Relaxed structures: Rb2HfClBr5

One point defect at a time was put into Rb2HfClBr5: Br-on-Cl antisite; Rb vacancy. The perfect cell has 36 atoms. Its lattice was held, and the atoms relaxed.

Rb2HfClBr5 (I4mm), relaxed in r2SCAN+D3(BJ)-ATM:
{"group": "I4mm", "cell": {"a": 7.508, "c": 10.449}, "sites": [["Br", "2a", 0, 0, 0.498], ["Br", "8c", 0.246, 0.246, 0.2508], ["Cl", "2a", 0, 0, 0.0153], ["Hf", "2a", 0, 0, 0.2482], ["Rb", "4b", 0, 0.5, 0.0004]]}

A neutral Br-on-Cl antisite in Rb2HfClBr5 (I4mm), 36-atom cell, relaxed in r2SCAN:
{"group": "I4mm", "cell": {"a": 10.721, "c": 21.129}, "sites": [["Br", "2a", 0, 0, 0.2498], ["Br", "2a", 0, 0, 0.4963], ["Br", "2a", 0, 0, 0.7524], ["Br", "4b", 0, 0.5, 0.0024], ["Br", "8d", 0, 0.244, 0.3726], ["Br", "8d", 0, 0.244, 0.875], ["Br", "8d", 0, 0.256, 0.1246], ["Br", "8d", 0, 0.2563, 0.6258], ["Cl", "2a", 0, 0, 0.9914], ["Cl", "4b", 0, 0.5, 0.2415], ["Hf", "2a", 0, 0, 0.3728], ["Hf", "2a", 0, 0, 0.8762], ["Hf", "4b", 0, 0.5, 0.1263], ["Rb", "8c", 0.2493, 0.2493, 0.7495], ["Rb", "8c", 0.2493, 0.2493, 0.9997]]}

A neutral Br-on-Cl antisite in Rb2HfClBr5 (I4mm), 36-atom cell, relaxed in PBEsol:
{"group": "I4mm", "cell": {"a": 10.58, "c": 20.881}, "sites": [["Br", "2a", 0, 0, 0.249], ["Br", "2a", 0, 0, 0.4971], ["Br", "2a", 0, 0, 0.7516], ["Br", "4b", 0, 0.5, 0.0015], ["Br", "8d", 0, 0.2458, 0.3727], ["Br", "8d", 0, 0.2459, 0.875], ["Br", "8d", 0, 0.2541, 0.1246], ["Br", "8d", 0, 0.2543, 0.6257], ["Cl", "2a", 0, 0, 0.9922], ["Cl", "4b", 0, 0.5, 0.2423], ["Hf", "2a", 0, 0, 0.3728], ["Hf", "2a", 0, 0, 0.8762], ["Hf", "4b", 0, 0.5, 0.1263], ["Rb", "8c", 0.2492, 0.2492, 0.7496], ["Rb", "8c", 0.2495, 0.2495, 0.9998]]}

A neutral Br-on-Cl antisite in Rb2HfClBr5 (I4mm), 36-atom cell, relaxed in r2SCAN+D3(BJ)-ATM:
{"group": "I4mm", "cell": {"a": 10.617, "c": 20.897}, "sites": [["Br", "2a", 0, 0, 0.2488], ["Br", "2a", 0, 0, 0.4974], ["Br", "2a", 0, 0, 0.7513], ["Br", "4b", 0, 0.5, 0.0013], ["Br", "8d", 0, 0.246, 0.3726], ["Br", "8d", 0, 0.246, 0.8749], ["Br", "8d", 0, 0.254, 0.1245], ["Br", "8d", 0, 0.2544, 0.6259], ["Cl", "2a", 0, 0, 0.9927], ["Cl", "4b", 0, 0.5, 0.2428], ["Hf", "2a", 0, 0, 0.3728], ["Hf", "2a", 0, 0, 0.8762], ["Hf", "4b", 0, 0.5, 0.1264], ["Rb", "8c", 0.2492, 0.2492, 0.9997], ["Rb", "8c", 0.2493, 0.2493, 0.7496]]}

A neutral Rb vacancy in Rb2HfClBr5 (I4mm), 36-atom cell, relaxed in r2SCAN (doubtful: the cell's symmetry or starting geometry may have kept it from a lower structure):
{"group": "Fmm2", "cell": {"a": 15.162, "b": 15.162, "c": 21.129}, "sites": [["Br", "8c", 0, 0.2441, 0.7528], ["Br", "8d", 0.2495, 0, 0.0018], ["Br", "16e", 0.1219, 0.1258, 0.8759], ["Br", "16e", 0.1229, 0.131, 0.3756], ["Br", "16e", 0.1258, 0.1219, 0.621], ["Br", "16e", 0.1312, 0.1229, 0.1254], ["Cl", "8c", 0, 0.2466, 0.9916], ["Cl", "8d", 0.2389, 0, 0.7405], ["Hf", "8c", 0, 0.2495, 0.8762], ["Hf", "8d", 0.2495, 0, 0.6268], ["Rb", "4a", 0, 0, 0.0039], ["Rb", "4a", 0, 0, 0.4956], ["Rb", "4a", 0, 0, 0.749], ["Rb", "8b", 0.25, 0.25, 0.2501], ["Rb", "8b", 0.25, 0.25, 0.4998]]}

A neutral Rb vacancy in Rb2HfClBr5 (I4mm), 36-atom cell, relaxed in PBEsol (doubtful: the cell's symmetry or starting geometry may have kept it from a lower structure):
{"group": "Fmm2", "cell": {"a": 14.963, "b": 14.963, "c": 20.881}, "sites": [["Br", "8c", 0, 0.2438, 0.7521], ["Br", "8d", 0.2498, 0, 0.0009], ["Br", "16e", 0.1228, 0.1247, 0.8759], ["Br", "16e", 0.1238, 0.1303, 0.3757], ["Br", "16e", 0.1247, 0.1228, 0.6207], ["Br", "16e", 0.1304, 0.1239, 0.1253], ["Cl", "8c", 0, 0.2461, 0.9925], ["Cl", "8d", 0.2383, 0, 0.7413], ["Hf", "8c", 0, 0.2493, 0.8764], ["Hf", "8d", 0.2493, 0, 0.6268], ["Rb", "4a", 0, 0, 0.004], ["Rb", "4a", 0, 0, 0.4955], ["Rb", "4a", 0, 0, 0.7489], ["Rb", "8b", 0.25, 0.25, 0.2501], ["Rb", "8b", 0.25, 0.25, 0.4998]]}

A neutral Rb vacancy in Rb2HfClBr5 (I4mm), 36-atom cell, relaxed in r2SCAN+D3(BJ)-ATM (doubtful: the cell's symmetry or starting geometry may have kept it from a lower structure):
{"group": "Fmm2", "cell": {"a": 15.015, "b": 15.015, "c": 20.897}, "sites": [["Br", "8c", 0, 0.245, 0.7514], ["Br", "8d", 0.2492, 0, 0.0011], ["Br", "16e", 0.1227, 0.1258, 0.8757], ["Br", "16e", 0.1239, 0.1288, 0.3748], ["Br", "16e", 0.1257, 0.1227, 0.6215], ["Br", "16e", 0.1291, 0.1238, 0.1255], ["Cl", "8c", 0, 0.2484, 0.9925], ["Cl", "8d", 0.2402, 0, 0.7423], ["Hf", "8c", 0, 0.2491, 0.3758], ["Hf", "8d", 0.2494, 0, 0.1274], ["Rb", "4a", 0, 0, 0.0032], ["Rb", "4a", 0, 0, 0.4962], ["Rb", "4a", 0, 0, 0.7491], ["Rb", "8b", 0.25, 0.25, 0.25], ["Rb", "8b", 0.25, 0.25, 0.4997]]}
